Computed properties of CaSn4S5 (Immm)

This crystal was built from CaPb4S5 (Immm) by replacing Pb by Sn.

Method
We optimised the atoms and lattice with plane-wave HSE06, keeping the symmetry. For comparison we relaxed it with r2SCAN, the machine-learned potential PET-MAD-S 1.6 and r2SCAN+rVV10.

Computing times, on virtual CPUs of a shared AMD EPYC server
Method | k-points | One run
HSE06 | 6×6×6 | 81 s on 8 CPUs
r2SCAN | 6×6×6 | 96 s on 1 CPU
r2SCAN+rVV10 | 6×6×6 | 42 s on 1 CPU
HISS | 4×4×4 | 66 s on 2 CPUs
PET-MAD-S 1.6 | n/a | under 1 s on 1 CPU
One run is the wall time to compute the 10-atom cell from scratch, at fixed geometry with those k-points, plus any analysis of its bands, orbitals and charges, which differs between methods.

The formation energy's elemental references include the S8 molecule.

Structure
The crystal is orthorhombic (Immm). Its primitive cell in POSCAR format:
CaSn4S5
1.0
-4.101 0 0
0 5.7982 0
2.0505 -2.8991 -10.2854
S Ca Sn
5 1 4
Direct
0 0.5 0
0.4035 0.9035 0.807
0.5965 0.0965 0.193
0.2008 0.7008 0.4017
0.7992 0.2992 0.5983
0 0 0
0.7994 0.7994 0.5988
0.2006 0.2006 0.4012
0.5989 0.5989 0.1979
0.4011 0.4011 0.8021

Ca has 6 S at 2.85 to 2.90 Å; Sn has 6 S at 2.88 to 2.96 Å.

Properties
Property | Method and value
Band gap (eV) | HSE06 gives 0.36, r2SCAN gives 0.19, r2SCAN+rVV10 gives 0.11
Formation energy (eV/atom) | HSE06 gives −0.734, r2SCAN gives −0.811, PET-MAD-S 1.6 gives −0.822, r2SCAN+rVV10 gives −0.884
Volume per atom (Å³) | HSE06 gives 24.46, r2SCAN gives 24.45, PET-MAD-S 1.6 gives 24.58, r2SCAN+rVV10 gives 24.10

In HSE06 the gap is indirect.

Stability
At 0 K, PBEsol in a DFT program finds it unstable, with imaginary vibration at the zone centre (down to 44i cm⁻¹).